Magnetic moments of Zr9Co7In14 (Fm-3m)

The starting structure is Materials Project mp-610190.

VASP relaxed the atoms and the lattice in PBE, with PBE PAW potentials (Co, Zr_sv, In_d), a 520 eV cutoff, Gaussian smearing of 0.1 eV and 4×4×4 k-points along the computed cell's own vectors. The spins are collinear and spin–orbit coupling is left out, so no moment has an orbital part. An atom's moment is the part within a sphere round it, so the atoms' moments needn't add up to the cell's. In a test, such moments on V to Ni lay typically 0.2 to 0.4 μB from measured ordered moments.

Computing times, on virtual CPUs of a shared server
Method | k-points | Work | Runs | Total CPU time
PBE (VASP) | 4×4×4 | 1 cell of 30 atoms, relaxed | 2 | 2.5 h
A total includes any relaxation, mostly from another method's geometry, and further runs for band edges, spin states, other properties or references, whose cells and meshes can differ.

The PBE formation energy is against the pure elements, each relaxed by the same method, and has no fitted corrections. In a test on known compounds, such values lay typically 0.05 eV per atom from measured enthalpies, and over 0.18 in one case of ten. It doesn't show whether the crystal is stable against other compounds.

Net spin moment of the 30-atom cell: PBE gives 1.84 μB
Formation energy: PBE gives −0.317 eV/atom
Volume: PBE gives 19.89 Å³ per atom

In PBE the state given has parallel spins, and no gap or one of under 0.1 eV. Its spins started with sizes of 2.5 μB on Co. The crystal was relaxed from a start with parallel spins. No other order was tried, so the true one is left open. The relaxation kept the symmetry of the atoms and their starting spins. Any distortions of under 0.02 Å were then averaged out.

The crystal is cubic (Fm-3m). Its 30-atom cell in fractional coordinates:
a, b, c = 9.45, 9.45, 9.45 Å; α, β, γ = 60°, 60°, 60°
Co 0.7796 0.7796 0.2204
Co 0 0 0
Co 0.2204 0.7796 0.2204
Co 0.2204 0.7796 0.7796
Co 0.2204 0.2204 0.7796
Co 0.7796 0.2204 0.7796
Co 0.7796 0.2204 0.2204
Zr 0.1207 0.638 0.1207
Zr 0.362 0.8793 0.8793
Zr 0.8793 0.8793 0.8793
Zr 0.638 0.1207 0.1207
Zr 0.5 0.5 0.5
Zr 0.8793 0.8793 0.362
Zr 0.1207 0.1207 0.1207
Zr 0.8793 0.362 0.8793
Zr 0.1207 0.1207 0.638
In 0.5 0.8417 0.1583
In 0.5 0.8417 0.5
In 0.5 0.1583 0.5
In 0.5 0.5 0.8417
In 0.1583 0.5 0.5
In 0.8417 0.1583 0.5
In 0.1583 0.8417 0.5
In 0.5 0.1583 0.8417
In 0.1583 0.5 0.8417
In 0.5 0.5 0.1583
In 0.8417 0.5 0.5
In 0.8417 0.5 0.1583
In 0.25 0.25 0.25
In 0.75 0.75 0.75

Spin moments in μB, in the same order of atoms:
PBE: 0.04 1.51 0.04 0.04 0.04 0.04 0.04 0.01 0.01 0.01 0.01 0.02 0.01 0.01 0.01 0.01 0.00 0.00 0.00 0.00 0.00 0.00 0.00 0.00 0.00 0.00 0.00 0.00 0.00 0.00